Relaxed structures: Au5Zn2

Films of Au5Zn2 were cut with (001), (100) or (110) faces. Each has the bulk's composition, and bare surfaces. Indices refer to the conventional cell of the ordered crystal (C2/c). On the hexagonal axes of the simpler crystal in which Zn and Au aren't told apart, (001) is of the type {11-23}, (100) is of the type {11-24} and (110) is of the type {31-42}. The in-plane lattice was held at the bulk's, and all atoms relaxed.

The (100) surface of Au5Zn2 (C2/c), 12.7 Å film, relaxed in r2SCAN:
28
Lattice="4.9115 0 0 0 7.3706 0 0 0 24.8938" pbc="T T F"
Au 0.798 0.968 6.634
Au 4.114 4.654 6.634
Au 1.591 3.543 7.344
Au 3.32 7.228 7.344
Zn 3.969 2.417 7.963
Zn 0.943 6.103 7.963
Au 1.73 1.355 9.216
Au 3.182 5.04 9.216
Zn 3.738 0.061 10.318
Zn 1.174 3.746 10.318
Au 3.776 2.676 10.697
Au 1.136 6.361 10.697
Au 1.187 1.59 11.984
Au 3.724 5.275 11.984
Au 3.643 0.673 12.91
Au 1.268 4.358 12.91
Au 3.591 3.273 14.197
Au 1.32 6.958 14.197
Zn 1.282 2.202 14.576
Zn 3.629 5.888 14.576
Au 4.185 0.908 15.678
Au 0.726 4.593 15.678
Zn 3.398 3.531 16.931
Zn 1.513 7.216 16.931
Au 0.865 2.405 17.55
Au 4.047 6.091 17.55
Au 3.253 1.295 18.26
Au 1.658 4.98 18.26

The (100) surface of Au5Zn2 (C2/c), 12.7 Å film, relaxed in PBEsol:
28
Lattice="4.8427 0 0 0 7.3257 0 0 0 24.8938" pbc="T T F"
Au 0.804 1.007 6.717
Au 4.039 4.67 6.717
Au 1.568 3.578 7.484
Au 3.274 7.241 7.484
Zn 3.918 2.45 8.128
Zn 0.925 6.113 8.128
Au 1.583 1.386 9.319
Au 3.259 5.049 9.319
Zn 3.928 0.202 10.222
Zn 0.914 3.865 10.222
Au 3.448 2.756 10.891
Au 1.395 6.419 10.891
Au 0.93 1.661 12.041
Au 3.913 5.324 12.041
Au 3.351 0.588 12.853
Au 1.491 4.251 12.853
Au 3.816 3.156 14.003
Au 1.026 6.819 14.003
Zn 1.507 2.047 14.672
Zn 3.336 5.71 14.672
Au 4.005 0.863 15.575
Au 0.838 4.526 15.575
Zn 3.347 3.462 16.766
Zn 1.496 7.125 16.766
Au 0.853 2.334 17.409
Au 3.99 5.997 17.409
Au 3.225 1.242 18.177
Au 1.618 4.905 18.177

The (110) surface of Au5Zn2 (C2/c), 9.1 Å film, relaxed in r2SCAN:
28
Lattice="7.3706 0.0027 0 -0.4716 6.8729 0 0 0 21.5767" pbc="T T F"
Au 6.966 1.857 6.991
Au 1.827 0.365 7.131
Zn 4.364 1.43 7.237
Au 2.396 3.132 7.171
Au 3.593 5.733 7.315
Zn 6.186 6.2 7.258
Au 5.368 3.817 7.972
Au 0.668 4.826 8.498
Zn 0.898 2.177 9.257
Zn 2.5 6.779 9.472
Au 5.777 1.353 9.65
Au 3.395 2.785 9.795
Au 4.762 5.484 10.291
Au 0.047 6.646 10.586
Au 6.853 3.702 10.991
Au 2.138 4.864 11.286
Au 3.977 0.691 11.782
Au 1.595 2.122 11.927
Zn 4.4 3.57 12.105
Zn 6.474 1.299 12.319
Au 6.232 5.523 13.079
Au 1.532 6.532 13.604
Zn 3.008 2.046 14.339
Zn 0.714 4.148 14.318
Au 3.307 4.616 14.262
Au 4.976 0.344 14.406
Au 5.545 3.11 14.446
Au 0.406 1.618 14.586

The (110) surface of Au5Zn2 (C2/c), 9.1 Å film, relaxed in PBEsol:
28
Lattice="7.3257 0 0 -0.4712 6.8124 0 0 0 21.5767" pbc="T T F"
Au 6.941 1.777 6.937
Au 2.286 3.025 7.004
Au 1.863 0.313 7.23
Zn 4.348 1.389 7.31
Au 3.558 5.548 7.585
Zn 6.131 6.238 7.883
Au 5.532 3.741 8.116
Au 0.868 4.748 8.595
Zn 0.789 2.127 9.218
Zn 3.004 0.148 9.619
Au 3.277 2.907 9.583
Au 5.598 1.349 9.762
Au 4.743 5.376 10.306
Au 0.01 6.615 10.541
Au 6.844 3.64 11.036
Au 2.111 4.879 11.27
Au 1.728 2.093 11.815
Au 4.049 0.536 11.994
Zn 4.322 3.294 11.958
Zn 6.537 1.315 12.358
Au 5.987 5.507 12.982
Au 1.323 6.514 13.461
Zn 0.724 4.017 13.694
Au 3.297 4.707 13.991
Zn 2.978 2.054 14.266
Au 5.463 3.129 14.347
Au 5.039 0.418 14.572
Au 0.385 1.665 14.64
